Monoclinic VAu2Ag6 from first principles

VAu2Ag6 was derived from MnAu2Ag6 (C2/m) by replacing Mn by V.

Our DFT code relaxed the cell in PBEsol, with our DFT code's soft PAW datasets, plane waves to 420 eV, Gaussian smearing of 0.1 eV. A copy was also relaxed with the machine-learned potential MACE-MPA-0 and r2SCAN (VASP).

Computing times, on virtual CPUs of a shared AMD EPYC server
Method | k-points | One run
PBEsol (our DFT code) | 9×6×6 | 3.1 min on 2 CPUs
r2SCAN (VASP) | 9×6×6 | not given
MACE-MPA-0 | n/a | under 1 s on 1 CPU
PBEsol+DMFT (w2dynamics) | 10×6×10 | not given
One run is the wall time to compute the 9-atom cell from scratch, at fixed geometry with those k-points, plus any analysis of its bands, orbitals and charges, which differs between methods. DMFT's k-points and times are for primitive cells, which can have fewer atoms, and one run covers its bands and all the iterations of its loop.

The density of states is a broadened average over interpolated bands, and can be 20% or more from the value at the Fermi level itself. Bulk VAu2Ag6 was computed with parallel spins. At its relaxed geometry under PBEsol, the lower of two antiparallel starts ends about 40 meV per magnetic atom lower, so the moment, gap and stability given are not the ground state's.

Property | Method and value
Formation energy (eV/atom) | PBEsol gives 0.064, MACE-MPA-0 gives 0.069, r2SCAN gives 0.017
Spin moment per atom (μB) | PBEsol gives 0.29, r2SCAN gives 0.34
Volume per atom (Å³) | PBEsol gives 16.51, MACE-MPA-0 gives 17.73, r2SCAN gives 17.21
Bulk modulus (GPa) | MACE-MPA-0 gives 90
Density of states at E_F (states/eV per atom) | PBEsol gives 0.58, r2SCAN gives 0.40

It has no band gap in PBEsol. The hybrid HSE06 in our DFT code has no result, as its relaxation didn't settle in 14 steps. Dynamical mean-field theory (PBEsol+DMFT in w2dynamics; U = 4.9 eV and J = 0.64 eV on V d) describes the paramagnet at 600 K. Such results depend on U and J. The paramagnet is a bad metal, in which d electrons of V scatter too strongly to form quasiparticles, so it has no mass enhancement. It has unscreened d moments of up to 3.2 μB.

At 0 K, MACE-MPA-0 finds no imaginary vibration in a supercell of 72 atoms. In PBEsol it is unstable against its elements.

Monoclinic, C2/m (No. 12), with a = 12.412 Å, b = 4.019 Å, c = 6.307 Å, β = 109.2°
V 2a (0, 0, 0)
Ag 4i (0.1104, 0, 0.668), 4i (0.2225, 0, 0.334), 4i (0.6677, 0, 0.002)
Au 4i (0.5529, 0, 0.321)